Relaxed structures: HfZrZn

Films of HfZrZn with (110) faces were cut to different thicknesses. Each has the bulk's composition, and bare surfaces. The in-plane lattice was held at the bulk's, and all atoms relaxed.

The (110) surface of HfZrZn (I4mm), 4.5 Å film, relaxed in PBEsol (VASP):
6
Lattice="4.5578 0 0 -2.2789 5.5939 0 0 0 15.275" pbc="T T F"
Zn 0 5.581 6.403
Zr 0 1.752 6.614
Hf 2.279 3.854 6.673
Hf 0 3.854 8.602
Zr 2.279 1.752 8.661
Zn 2.279 5.581 8.872

The (110) surface of HfZrZn (I4mm), 6.8 Å film, relaxed in PBEsol (VASP):
9
Lattice="4.5578 0 0 -2.2789 5.5939 0 0 0 17.55" pbc="T T F"
Zn 0 5.541 6.419
Zr 0 1.759 6.575
Hf 2.279 3.902 6.709
Zn 0 0.051 8.775
Zr 2.279 1.693 8.775
Hf 0 3.821 8.775
Hf 2.279 3.902 10.841
Zr 0 1.759 10.975
Zn 0 5.541 11.131

The (110) surface of HfZrZn (I4mm), 9.1 Å film, relaxed in PBEsol (VASP):
12
Lattice="4.5578 0 0 -2.2789 5.5939 0 0 0 19.825" pbc="T T F"
Zn 0 5.552 6.407
Zr 0 1.733 6.571
Hf 2.279 3.957 6.672
Zr 2.279 1.725 8.701
Hf 0 3.813 8.759
Zn 0 0.002 8.893
Zn 2.279 0.002 10.932
Zr 0 1.725 11.123
Hf 2.279 3.813 11.066
Hf 0 3.957 13.153
Zr 2.279 1.733 13.254
Zn 2.279 5.552 13.418

The (110) surface of HfZrZn (I4mm), 11.4 Å film, relaxed in PBEsol (VASP):
15
Lattice="4.5578 0 0 -2.2789 5.5939 0 0 0 22.1" pbc="T T F"
Zn 0 5.552 6.344
Zr 0 1.718 6.619
Hf 2.279 3.94 6.682
Zr 2.279 1.728 8.713
Hf 0 3.855 8.734
Zn 2.279 5.589 8.889
Zr 0 1.789 11.05
Hf 2.279 3.82 11.05
Zn 0 5.563 11.05
Zn 2.279 5.589 13.211
Zr 2.279 1.728 13.387
Hf 0 3.855 13.366
Hf 2.279 3.94 15.418
Zr 0 1.718 15.481
Zn 0 5.552 15.756
